Relaxed structures: P2S3

In P2S3, every P atom was replaced by As or Sb. Each began in the structure of P2S3, and the atoms and the lattice relaxed within its symmetry.

P2S3 (Pmn21), relaxed in rVV10 (our DFT code):
{"group": "Pmn2_1", "cell": {"a": 10.811, "b": 5.182, "c": 4.455}, "sites": [["P", "4b", 0.1428, 0.8826, 0.0062], ["S", "2a", 0, 0.0705, 0.7385], ["S", "4b", 0.2179, 0.2388, 0.1896]]}

P2S3 (Pmn21), relaxed in HSE06+D3(BJ) (our DFT code):
{"group": "Pmn2_1", "cell": {"a": 10.62, "b": 5.101, "c": 4.297}, "sites": [["P", "4b", 0.1419, 0.8875, 0.0087], ["S", "2a", 0, 0.075, 0.7382], ["S", "4b", 0.2204, 0.24, 0.1873]]}

P2S3 (Pmn21), relaxed in optB88-vdW (CP2K):
{"group": "Pmn2_1", "cell": {"a": 10.796, "b": 5.194, "c": 4.407}, "sites": [["P", "4b", 0.1425, 0.8823, 0.0065], ["S", "2a", 0, 0.0699, 0.7351], ["S", "4b", 0.2169, 0.2383, 0.191]]}

As2S3 (Pmn21), relaxed in rVV10 (our DFT code):
{"group": "Pmn2_1", "cell": {"a": 11.515, "b": 5.339, "c": 4.315}, "sites": [["As", "4b", 0.1429, 0.8579, 0.028], ["S", "2a", 0, 0.0391, 0.713], ["S", "4b", 0.2106, 0.2466, 0.1805]]}

As2S3 (Pmn21), relaxed in r2SCAN+D3(BJ) (our DFT code):
{"group": "Pmn2_1", "cell": {"a": 11.29, "b": 5.347, "c": 4.353}, "sites": [["As", "4b", 0.1424, 0.8682, 0.0224], ["S", "2a", 0, 0.0511, 0.7233], ["S", "4b", 0.2145, 0.2415, 0.1811]]}

As2S3 (Pmn21), relaxed in HSE06+D3(BJ) (our DFT code):
{"group": "Pmn2_1", "cell": {"a": 11.242, "b": 5.222, "c": 4.173}, "sites": [["As", "4b", 0.1407, 0.8659, 0.0281], ["S", "2a", 0, 0.056, 0.7151], ["S", "4b", 0.2144, 0.2475, 0.1794]]}

Sb2S3 (Pmn21), relaxed in rVV10 (our DFT code):
{"group": "Pmn2_1", "cell": {"a": 12.465, "b": 5.634, "c": 4.258}, "sites": [["S", "2a", 0, 0.9926, 0.6894], ["S", "4b", 0.2045, 0.2449, 0.1642], ["Sb", "4b", 0.1454, 0.8257, 0.0561]]}

Sb2S3 (Pmn21), relaxed in r2SCAN+D3(BJ) (our DFT code):
{"group": "Pmn2_1", "cell": {"a": 12.316, "b": 5.608, "c": 4.263}, "sites": [["S", "2a", 0, 0.0292, 0.702], ["S", "4b", 0.2118, 0.245, 0.1658], ["Sb", "4b", 0.1418, 0.8447, 0.0483]]}

Sb2S3 (Pmn21), relaxed in HSE06+D3(BJ) (our DFT code):
{"group": "Pmn2_1", "cell": {"a": 12.223, "b": 5.428, "c": 4.064}, "sites": [["S", "2a", 0, 0.0454, 0.6913], ["S", "4b", 0.2133, 0.2523, 0.1611], ["Sb", "4b", 0.1388, 0.8425, 0.0583]]}

Sb2S3 (Pmn21), relaxed in optB88-vdW (CP2K):
{"group": "Pmn2_1", "cell": {"a": 12.554, "b": 5.642, "c": 4.241}, "sites": [["S", "2a", 0, 0.0177, 0.6931], ["S", "4b", 0.2076, 0.2469, 0.1632], ["Sb", "4b", 0.1429, 0.8322, 0.0554]]}

As2S3 (Pmn21), held on the lattice of P2S3, relaxed in rVV10 (our DFT code):
{"group": "Pmn2_1", "cell": {"a": 10.811, "b": 5.182, "c": 4.455}, "sites": [["As", "4b", 0.1652, 0.7889, 0.0342], ["S", "2a", 0, 0.847, 0.7047], ["S", "4b", 0.1782, 0.2275, 0.1785]]}
